Relaxed structures: BaScAuTe3

In BaScAuTe3, one Te atom in 18 (3-fold site) was replaced by S, As or Se. All runs used one cell of 36 atoms, in which the atoms and the lattice relaxed.

BaScAuTe3 (Cmcm), relaxed in r2SCAN:
{"group": "Cmcm", "cell": {"a": 4.398, "b": 14.893, "c": 11.264}, "sites": [["Au", "4c", 0, 0.4602, 0.75], ["Ba", "4c", 0, 0.2392, 0.25], ["Sc", "4a", 0, 0, 0], ["Te", "4c", 0, 0.0752, 0.75], ["Te", "8f", 0, 0.3664, 0.5422]]}

S substituting for Te (3-fold site) in BaScAuTe3 (Cmcm), 1 in 18, relaxed in r2SCAN:
36
Lattice="6.5649 7.4231 -0.0553 -6.5649 7.4231 -0.0553 0 -0.0827 11.2353" pbc="T T T"
Sc -2.16 7.425 -0.055
Sc 6.537 7.425 -0.055
Sc 2.188 7.416 -0.001
Te -4.377 9.384 0.444
Te 0.02 9.437 0.403
Te 4.357 9.437 0.403
Au 0.078 8.005 2.686
Au 4.298 8.005 2.686
Te -0.014 13.715 2.713
Ba -0.02 3.507 2.813
Te 2.188 6.235 2.772
Te -2.175 6.292 2.768
Au -4.377 7.984 2.791
Ba -2.168 10.93 2.758
Ba 2.188 10.999 2.877
Te -0.036 9.324 5.087
Te 4.412 9.324 5.087
Te -4.377 9.424 5.108
Sc -6.365 7.294 5.609
Sc -2.388 7.294 5.609
Sc 2.188 7.4 5.572
Te -0.046 5.417 6.04
Te 4.423 5.417 6.04
S -4.377 5.658 6.007
Ba 0.023 11.232 8.214
Ba -2.211 3.809 8.269
Au -4.377 6.656 8.252
Te 0.026 1.055 8.441
Ba 2.188 3.845 8.377
Au -0.019 6.77 8.419
Au 4.396 6.77 8.419
Te -2.214 8.478 8.385
Te 2.188 8.466 8.383
Te -4.377 5.378 10.641
Te -0.012 5.328 10.716
Te 4.389 5.328 10.716

S substituting for Te (3-fold site) in BaScAuTe3 (Cmcm), 1 in 18, relaxed in PBEsol:
36
Lattice="6.4636 7.292 -0.0539 -6.4636 7.292 -0.0539 0 -0.0808 11.0065" pbc="T T T"
Sc -2.103 7.291 -0.029
Sc 2.155 7.277 0.022
Sc 6.412 7.291 -0.029
Te -4.309 9.235 0.427
Te 0.035 9.33 0.362
Te 4.274 9.33 0.362
Au 0.05 7.821 2.573
Au 4.259 7.821 2.573
Ba -0.017 3.418 2.743
Te -2.141 6.139 2.725
Te 2.155 6.095 2.736
Ba -2.138 10.71 2.689
Te -0.014 13.431 2.671
Au -4.309 7.809 2.752
Ba 2.155 10.767 2.827
Te -0.055 9.153 4.979
Te 4.364 9.153 4.979
Te -4.309 9.298 5.021
Sc -6.256 7.168 5.518
Sc -2.362 7.168 5.518
Sc 2.155 7.267 5.499
Te -0.039 5.291 5.894
Te 4.348 5.291 5.894
S -4.309 5.502 5.915
Ba 0.049 11.09 8.013
Ba -2.203 3.798 8.067
Au -4.309 6.655 8.079
Ba 2.155 3.783 8.207
Au -0.007 6.668 8.241
Au 4.316 6.668 8.241
Te -2.153 8.377 8.232
Te 2.155 8.354 8.239
Te -0.002 1.085 8.286
Te -4.309 5.274 10.429
Te -0.013 5.187 10.506
Te 4.322 5.187 10.506

S substituting for Te (3-fold site) in BaScAuTe3 (Cmcm), 1 in 18, relaxed in HSE06:
36
Lattice="6.5434 7.4104 -0.0468 -6.5434 7.4104 -0.0468 0 -0.0701 11.1866" pbc="T T T"
Sc 2.181 7.403 -0.012
Te -4.362 9.376 0.436
Te 0.019 9.415 0.406
Te 4.343 9.415 0.406
Au 0.056 7.974 2.695
Au 4.306 7.974 2.695
Te -0.006 13.68 2.716
Ba -0.02 3.51 2.8
Te 2.181 6.224 2.764
Te -2.175 6.27 2.763
Au -4.362 7.971 2.778
Ba -2.161 10.921 2.753
Ba 2.181 10.971 2.866
Te -0.035 9.313 5.085
Te 4.397 9.313 5.085
Te -4.362 9.417 5.096
Sc 2.181 7.383 5.549
Sc -6.351 7.296 5.589
Sc -2.373 7.296 5.589
Te -0.047 5.408 6.015
Te 4.409 5.408 6.015
S -4.362 5.678 5.986
Au -4.362 6.665 8.236
Ba 0.014 11.21 8.213
Ba -2.196 3.8 8.26
Ba 2.181 3.848 8.348
Te 0.03 1.074 8.405
Au -0.023 6.784 8.381
Au 4.385 6.784 8.381
Te -2.212 8.484 8.359
Te 2.181 8.471 8.351
Te -4.362 5.376 10.617
Te -0.012 5.337 10.683
Te 4.374 5.337 10.683
Sc -2.162 7.344 11.138
Sc 6.524 7.344 11.138

As substituting for Te (3-fold site) in BaScAuTe3 (Cmcm), 1 in 18, relaxed in r2SCAN:
36
Lattice="6.519 7.5057 -0.04 -6.519 7.5057 -0.04 0 -0.0609 11.2065" pbc="T T T"
Sc -2.156 7.514 -0.033
Sc 2.173 7.51 0.018
Sc 6.502 7.514 -0.033
Te 0.029 9.544 0.428
Te 4.317 9.544 0.428
Te -4.346 9.508 0.461
Au 0.14 8.121 2.716
Au 4.206 8.121 2.716
Te -0.049 13.899 2.735
Ba -0.028 3.513 2.821
Te 2.173 6.289 2.769
Te -2.124 6.394 2.775
Au -4.346 8.042 2.772
Ba -2.145 11.019 2.781
Ba 2.173 11.196 2.953
Te -0.04 9.415 5.107
Te 4.386 9.415 5.107
Te -4.346 9.503 5.092
Sc -6.318 7.345 5.645
Sc -2.374 7.345 5.645
Sc 2.173 7.487 5.555
As -4.346 5.525 6.018
Te -0.008 5.472 6.033
Te 4.354 5.472 6.033
Ba -2.237 3.925 8.226
Au -4.346 6.833 8.155
Ba 0.064 11.43 8.186
Te 0.006 1.107 8.449
Ba 2.173 3.902 8.365
Au -0.035 6.871 8.374
Au 4.381 6.871 8.374
Te -2.179 8.612 8.409
Te 2.173 8.558 8.378
Te -4.346 5.511 10.625
Te -0.011 5.438 10.692
Te 4.357 5.438 10.692

As substituting for Te (3-fold site) in BaScAuTe3 (Cmcm), 1 in 18, relaxed in PBEsol:
36
Lattice="6.409 7.3817 -0.0501 -6.409 7.3817 -0.0501 0 -0.0762 10.9765" pbc="T T T"
Sc -2.101 7.394 -0.025
Sc 2.136 7.384 0.009
Sc 6.373 7.394 -0.025
Te -4.273 9.38 0.415
Te 0.043 9.442 0.379
Te 4.229 9.442 0.379
Au 0.109 7.956 2.612
Au 4.164 7.956 2.612
Te 2.136 6.154 2.706
Te -2.086 6.253 2.717
Au -4.273 7.892 2.697
Ba -2.112 10.81 2.706
Te -0.051 13.635 2.667
Ba -0.024 3.428 2.756
Ba 2.136 10.978 2.884
Te -0.052 9.262 5
Te 4.324 9.262 5
Te -4.273 9.373 4.993
Sc 2.136 7.349 5.439
Sc -6.219 7.222 5.53
Sc -2.326 7.222 5.53
Te -0.009 5.341 5.877
Te 4.282 5.341 5.877
As -4.273 5.385 5.877
Au -4.273 6.746 7.984
Ba 0.066 11.251 8.002
Ba -2.202 3.87 8.052
Ba 2.136 3.844 8.176
Au -0.033 6.757 8.195
Au 4.306 6.757 8.195
Te 2.136 8.431 8.202
Te -2.138 8.493 8.234
Te 0.002 1.111 8.284
Te -4.273 5.386 10.416
Te -0.011 5.29 10.479
Te 4.284 5.29 10.479

As substituting for Te (3-fold site) in BaScAuTe3 (Cmcm), 1 in 18, relaxed in HSE06:
36
Lattice="6.4948 7.4961 -0.0456 -6.4948 7.4961 -0.0456 0 -0.0694 11.1531" pbc="T T T"
Sc -2.145 7.512 -0.044
Sc 2.165 7.501 -0.006
Sc 6.475 7.512 -0.044
Te -4.33 9.501 0.441
Te 0.032 9.535 0.416
Te 4.298 9.535 0.416
Te -2.132 6.362 2.75
Au -4.33 8.032 2.748
Au 0.086 8.083 2.692
Au 4.243 8.083 2.692
Te -0.033 13.858 2.704
Ba -0.023 3.519 2.808
Te 2.165 6.292 2.751
Ba -2.142 11.015 2.762
Ba 2.165 11.155 2.955
Te -0.046 9.39 5.086
Te 4.376 9.39 5.086
Te -4.33 9.489 5.071
Sc 2.165 7.465 5.531
Sc -6.3 7.336 5.6
Sc -2.36 7.336 5.6
As -4.33 5.516 5.983
Te -0.003 5.459 5.991
Te 4.333 5.459 5.991
Au -4.33 6.833 8.132
Ba 0.063 11.418 8.13
Ba -2.228 3.922 8.175
Ba 2.165 3.873 8.323
Au -0.016 6.864 8.335
Au 4.346 6.864 8.335
Te 2.165 8.563 8.334
Te -0.002 1.104 8.406
Te -2.163 8.6 8.361
Te -0.009 5.421 10.646
Te 4.339 5.421 10.646
Te -4.33 5.497 10.583

Se substituting for Te (3-fold site) in BaScAuTe3 (Cmcm), 1 in 18, relaxed in r2SCAN:
36
Lattice="6.5739 7.4281 -0.0318 -6.5739 7.4281 -0.0318 0 -0.0474 11.2404" pbc="T T T"
Sc -2.176 7.424 -0.028
Sc 2.191 7.42 0.015
Sc 6.559 7.424 -0.028
Te 0.012 9.433 0.424
Te 4.37 9.433 0.424
Te -4.383 9.396 0.462
Au 0.067 8.022 2.725
Au 4.316 8.022 2.725
Ba -0.014 3.52 2.806
Te -2.175 6.303 2.796
Te 2.191 6.258 2.794
Au -4.383 7.988 2.805
Ba -2.177 10.948 2.775
Te -0.017 13.731 2.764
Ba 2.191 11.007 2.856
Te -4.383 9.421 5.127
Te -0.029 9.356 5.113
Te 4.412 9.356 5.113
Sc -6.449 7.349 5.627
Sc -2.316 7.349 5.627
Sc 2.191 7.417 5.609
Te -0.024 5.426 6.057
Te 4.407 5.426 6.057
Se -4.383 5.559 6.073
Ba -2.223 3.869 8.302
Ba 0.032 11.297 8.271
Te -0.009 1.087 8.441
Ba 2.191 3.838 8.409
Au -4.383 6.799 8.357
Au 0.013 6.788 8.419
Au 4.369 6.788 8.419
Te -2.182 8.515 8.41
Te 2.191 8.512 8.409
Te -4.383 5.402 10.694
Te -0.012 5.374 10.737
Te 4.395 5.374 10.737

Se substituting for Te (3-fold site) in BaScAuTe3 (Cmcm), 1 in 18, relaxed in PBEsol:
36
Lattice="6.4739 7.2977 -0.0314 -6.4739 7.2977 -0.0314 0 -0.047 11.0137" pbc="T T T"
Sc -2.125 7.292 0.009
Sc 2.158 7.283 0.045
Sc 6.441 7.292 0.009
Te -4.316 9.259 0.435
Te 0.023 9.323 0.386
Te 4.293 9.323 0.386
Au 0.038 7.836 2.619
Au 4.278 7.836 2.619
Ba -0.011 3.436 2.738
Au -4.316 7.825 2.746
Ba -2.147 10.733 2.706
Te -0.012 13.45 2.726
Te 2.158 6.121 2.764
Te -2.146 6.153 2.758
Ba 2.158 10.774 2.795
Te -0.039 9.197 5.005
Te 4.355 9.197 5.005
Te -4.316 9.295 5.036
Sc -6.344 7.226 5.547
Sc -2.288 7.226 5.547
Sc 2.158 7.286 5.537
Te -0.022 5.297 5.912
Te 4.338 5.297 5.912
Se -4.316 5.412 5.938
Ba -2.198 3.828 8.121
Au -4.316 6.726 8.15
Ba 0.04 11.126 8.09
Ba 2.158 3.796 8.23
Au 0.003 6.698 8.232
Au 4.313 6.698 8.232
Te -0.013 1.111 8.296
Te -2.145 8.409 8.264
Te 2.158 8.392 8.27
Te -0.01 5.244 10.526
Te 4.326 5.244 10.526
Te -4.316 5.299 10.48

Se substituting for Te (3-fold site) in BaScAuTe3 (Cmcm), 1 in 18, relaxed in HSE06:
36
Lattice="6.5522 7.4153 -0.0235 -6.5522 7.4153 -0.0235 0 -0.035 11.1886" pbc="T T T"
Sc -2.173 7.413 -0.022
Sc 2.184 7.407 0
Sc 6.541 7.413 -0.022
Te 0.012 9.411 0.427
Te 4.357 9.411 0.427
Te -4.368 9.385 0.457
Au 0.041 7.989 2.733
Au 4.327 7.989 2.733
Ba -0.012 3.524 2.794
Te 2.184 6.249 2.783
Te -2.177 6.279 2.791
Au -4.368 7.973 2.797
Ba -2.172 10.94 2.77
Ba 2.184 10.976 2.84
Te -0.007 13.694 2.768
Te -0.028 9.347 5.108
Te 4.397 9.347 5.108
Te -4.368 9.411 5.118
Sc -6.436 7.347 5.606
Sc -2.3 7.347 5.606
Sc 2.184 7.403 5.577
Te -0.023 5.42 6.031
Te 4.391 5.42 6.031
Se -4.368 5.567 6.056
Ba -2.214 3.868 8.281
Au -4.368 6.81 8.336
Ba 0.03 11.283 8.258
Te -0.008 1.108 8.404
Ba 2.184 3.84 8.377
Au 0.007 6.802 8.384
Au 4.361 6.802 8.384
Te -2.176 8.523 8.38
Te 2.184 8.516 8.373
Te -4.368 5.402 10.667
Te -0.012 5.379 10.703
Te 4.38 5.379 10.703
